Relaxed structures: GaNbO4

One point defect at a time was put into GaNbO4: O vacancy (site 2 of 4); Ga vacancy; Nb vacancy. The perfect cell has 24 atoms. Its lattice was held, and the atoms relaxed.

A neutral O vacancy (site 2 of 4) in GaNbO4 (Pmc21), 24-atom cell, relaxed in PBEsol (VASP) (doubtful):
23
Lattice="-3.5122 0 -5.6497 3.5122 0 -5.6497 0 -9.7076 0" pbc="T T T"
O -0.012 -6.199 -10.614
O 0.031 -9.078 -9.622
Ga 0.058 -0.798 -8.584
O 0.037 -3.455 -7.983
O 1.756 -5.357 -7.417
O -1.756 -5.093 -7.139
O 0.05 -0.663 -6.814
O -1.756 -7.953 -6.037
O 1.756 -7.949 -6.016
Ga -0.002 -8.969 -5.741
Nb 1.756 -6.041 -5.704
Nb -1.756 -6.057 -5.609
O 0.012 -6.199 -4.964
O 1.756 -4.376 -4.546
O -0.031 -9.078 -3.973
O -1.756 -1.846 -3.361
O 1.756 -1.719 -3.242
Nb -1.756 -3.77 -2.956
Nb 1.756 -3.596 -2.904
Ga -0.058 -0.798 -2.934
O -0.037 -3.455 -2.333
O -0.05 -0.663 -1.164
Ga 0.002 -8.969 -0.091

A neutral Ga vacancy in GaNbO4 (Pmc21), 24-atom cell, spin-polarized, relaxed in PBEsol (VASP) (doubtful):
23
Lattice="-3.5122 0 -5.6497 3.5122 0 -5.6497 0 -9.7076 0" pbc="T T T"
O 0 -6.022 -10.833
O 0 -3.503 -8.177
O 0 -8.619 -8.041
O -1.663 -5.46 -7.518
O 1.663 -5.46 -7.518
O 0 -9.55 -7.092
O -1.97 -8.018 -5.817
O 1.97 -8.018 -5.817
Nb -1.754 -6.026 -5.824
Nb 1.754 -6.026 -5.824
Ga 0 -8.631 -5.412
O 0 -6.666 -5.266
O -1.467 -4.471 -4.705
O 1.467 -4.471 -4.705
O 0 -8.981 -3.684
O -1.441 -1.922 -3.455
O 1.441 -1.922 -3.455
Nb -1.692 -3.671 -3.037
Nb 1.692 -3.671 -3.037
Ga 0 -0.87 -2.899
O 0 -3.713 -2.136
O 0 -0.831 -1.08
Ga 0 -8.931 -0.418
